Trigonal CaTlSCl from first principles

The starting structure is a calculated one from the Alexandria database (agm005199676).

rev-vdW-DF2: plane-wave DFT (VASP), gave the structure
HSE06: hybrid DFT (VASP), at the rev-vdW-DF2 geometry
r2SCAN+rVV10: meta-GGA DFT (VASP), relaxed for itself
TASK: meta-GGA DFT (VASP), at the rev-vdW-DF2 geometry

Computing times, on virtual CPUs of a shared Intel Xeon server
Method | k-points | One run
rev-vdW-DF2 (VASP) | 9×9×9 | 62 s on 2 CPUs
r2SCAN+rVV10 (VASP) | 9×9×9 | 2.1 min on 8 CPUs
TASK (VASP) | 9×9×9 | 14 min on 1 CPU
HSE06 (VASP) | 4×4×4 | 97 s on 6 CPUs
One run is the wall time to compute the 4-atom cell from scratch, at fixed geometry with those k-points, plus any analysis of its bands, orbitals and charges, which differs between methods. Semilocal runs correct the energies, forces and stresses of HSE06 (VASP) for a coarse k-mesh, and a single run's time leaves them out.

Spin-orbit coupling is left out of the properties listed below, though the crystal holds Tl. The formation energy's elemental references include the S8 molecule. TASK is a meta-GGA for band gaps, whose exchange depends strongly on the kinetic energy density, with LDA correlation. The HSE06 k-mesh is coarse, which can put its gap about 0.1 eV off.

The crystal is trigonal (R3m). Its primitive cell in extended XYZ format, in Å:
4
Lattice="-4.0569 0 0 2.0285 -3.5134 0 2.0285 1.1711 7.7754" pbc="T T T"
S -2.028 -1.171 1.79
Cl 0 0 4.835
Ca 0 -2.342 3.288
Tl 0 -2.342 7.691

Ca has 3 Cl at 2.81 and 3 S at 2.78 Å; Tl has 3 S at 3.00 Å.

Property | rev-vdW-DF2 | HSE06 | r2SCAN+rVV10 | TASK
Band gap (eV) | 2.49 | 3.28 | 2.82 | 3.95
Formation energy (eV/atom) | −1.722 | n/a | −1.843 | n/a
Volume per atom (Å³) | 27.71 | n/a | 27.54 | n/a
Bulk modulus (GPa) | n/a | n/a | 28 | n/a
Harmonic-mean electron mass (m_e) | 1.215 | 1.022 | 1.116 | 1.161
Harmonic-mean hole mass (m_e) | 0.68 | 0.69 | 0.71 | 0.86
Shear modulus (GPa) | n/a | n/a | 14 | n/a
Highest TO phonon at Γ (cm⁻¹) | n/a | n/a | 265 | n/a

In rev-vdW-DF2 the gap is indirect; the valence edge is mainly S p and Cl p; the conduction edge is mainly Tl p and S p.

At 0 K, local-orbital optB88-vdW in the program SIESTA finds no imaginary vibration at the zone centre.